Relaxed structures: GaAlO3

The Al and Ga atoms of GaAlO3 were arranged in different patterns on the sites that they share. All patterns used one cell of 20 atoms with 8 of these sites, and the atoms and the lattice relaxed.

GaAlO3 (R3), relaxed in PBE (VASP):
{"group": "R3", "cell": {"a": 4.936, "c": 26.769}, "sites": [["Al", "3a", 0, 0, 0.0498], ["Al", "3a", 0, 0, 0.3023], ["Al", "3a", 0, 0, 0.6987], ["Al", "3a", 0, 0, 0.7996], ["Ga", "3a", 0, 0, 0.1955], ["Ga", "3a", 0, 0, 0.4453], ["Ga", "3a", 0, 0, 0.5526], ["Ga", "3a", 0, 0, 0.9478], ["O", "9b", 0.004, 0.3139, 0.0021], ["O", "9b", 0.0044, 0.705, 0.2521], ["O", "9b", 0.0156, 0.3172, 0.4992], ["O", "9b", 0.0159, 0.7086, 0.7493]]}
